Computed properties of Y8Zn2In (C2/m)

The starting structure is a calculated one from the Alexandria database (agm005857916).

How was it computed?
We optimised the atoms and lattice with plane-wave r2SCAN in our DFT code, keeping the symmetry. We then ran the hybrid HSE06 (our DFT code) on the result. For comparison we relaxed it with PBEsol (our DFT code) and the machine-learned potential PET-MAD-S 1.6.

Computing times, on virtual CPUs of a shared Intel Xeon server
Method | k-points | One run
r2SCAN (our DFT code) | 7×7×5 | 2.6 min on 2 CPUs
r2SCAN (VASP) | 7×7×5 | not given
PBEsol (our DFT code) | 7×7×5 | 94 s on 2 CPUs
HSE06 (our DFT code) | 7×7×5 | 1.9 min on 12 CPUs
PET-MAD-S 1.6 | n/a | under 1 s on 1 CPU
One run is the wall time to compute the 11-atom cell from scratch, at fixed geometry with those k-points, plus any analysis of its bands, orbitals and charges, which differs between methods.

HSE06 tends to make a metal's bands too wide and its moments too large, so a GGA is often nearer to measurement. The density of states is a broadened average over interpolated bands, and can be 20% or more from the value at the Fermi level itself.

Where are the atoms?
The crystal is monoclinic (C2/m). Its primitive cell in POSCAR format:
Y8Zn2In
1.0
8.1405 -2.584 0.0127
8.1405 2.584 0.0127
-3.9797 0 7.2985
Zn Y In
2 8 1
Direct
0.2852 0.2852 0.3791
0.7148 0.7148 0.6209
0.1078 0.1078 0.4629
0.8922 0.8922 0.5371
0.1854 0.1854 0.9672
0.8146 0.8146 0.0328
0.3487 0.3487 0.7865
0.6513 0.6513 0.2135
0.4366 0.4366 0.2762
0.5634 0.5634 0.7238
0 0 0

What does the calculation predict?
Property | r2SCAN | HSE06 | PBEsol | PET-MAD-S 1.6
Formation energy (eV/atom) | −0.263 | n/a | −0.227 | −0.253
Volume per atom (Å³) | 27.94 | n/a | 26.60 | 27.90
Bulk modulus (GPa) | n/a | n/a | 51 | 48
Density of states within 0.4 eV of E_F (states/eV per atom) | 0.85 | 0.67 | 0.94 | n/a
Shear modulus (GPa) | n/a | n/a | 29 | 28
Debye temperature from elasticity (K) | n/a | n/a | 258 | 254

It has no band gap in r2SCAN, and the states at the Fermi level are mainly Y d. It has none in HSE06 either.

What is known of its stability?
At 0 K, PBEsol finds no imaginary vibration at the zone centre.